Relaxed structures: KTaO3

In KTaO3, a fraction x of the K atoms was replaced by Li. Every composition used one cell of 10 atoms with 2 of these sites, and the atoms and the lattice relaxed.

KTaO3 (Pm-3m), relaxed in BLYP (our DFT code):
{"group": "Pm-3m", "cell": {"a": 4.057}, "sites": [["K", "1a", 0, 0, 0], ["O", "3c", 0, 0.5, 0.5], ["Ta", "1b", 0.5, 0.5, 0.5]]}

KTaO3 (Pm-3m), relaxed in optPBE-vdW (VASP):
{"group": "Pm-3m", "cell": {"a": 4.033}, "sites": [["K", "1a", 0, 0, 0], ["O", "3c", 0, 0.5, 0.5], ["Ta", "1b", 0.5, 0.5, 0.5]]}

KLiTa2O6 (Fm-3m), unstable to distortion according to a learned potential, relaxed in PBEsol (VASP):
{"group": "Fm-3m", "cell": {"a": 7.924}, "sites": [["K", "4b", 0, 0, 0.5], ["Li", "4a", 0, 0, 0], ["O", "24d", 0, 0.25, 0.25], ["Ta", "8c", 0.25, 0.25, 0.25]]}

KLiTa2O6 (Fm-3m), unstable to distortion according to a learned potential, relaxed in BLYP (our DFT code):
{"group": "Fm-3m", "cell": {"a": 8.044}, "sites": [["K", "4b", 0, 0, 0.5], ["Li", "4a", 0, 0, 0], ["O", "24d", 0, 0.25, 0.25], ["Ta", "8c", 0.25, 0.25, 0.25]]}

KLiTa2O6 (Fm-3m), unstable to distortion according to a learned potential, relaxed in optPBE-vdW (VASP):
{"group": "Fm-3m", "cell": {"a": 8.002}, "sites": [["K", "4b", 0, 0, 0.5], ["Li", "4a", 0, 0, 0], ["O", "24d", 0, 0.25, 0.25], ["Ta", "8c", 0.25, 0.25, 0.25]]}

KLiTa2O6 (Fm-3m), unstable to distortion according to a learned potential, relaxed in r2SCAN+D3(BJ) (our DFT code):
{"group": "Fm-3m", "cell": {"a": 7.905}, "sites": [["K", "4b", 0, 0, 0.5], ["Li", "4a", 0, 0, 0], ["O", "24d", 0, 0.25, 0.25], ["Ta", "8c", 0.25, 0.25, 0.25]]}

LiTaO3 (Pm-3m), relaxed in BLYP (our DFT code):
{"group": "Pm-3m", "cell": {"a": 3.985}, "sites": [["Li", "1a", 0, 0, 0], ["O", "3c", 0, 0.5, 0.5], ["Ta", "1b", 0.5, 0.5, 0.5]]}

LiTaO3 (Pm-3m), relaxed in optPBE-vdW (VASP):
{"group": "Pm-3m", "cell": {"a": 3.967}, "sites": [["Li", "1a", 0, 0, 0], ["O", "3c", 0, 0.5, 0.5], ["Ta", "1b", 0.5, 0.5, 0.5]]}
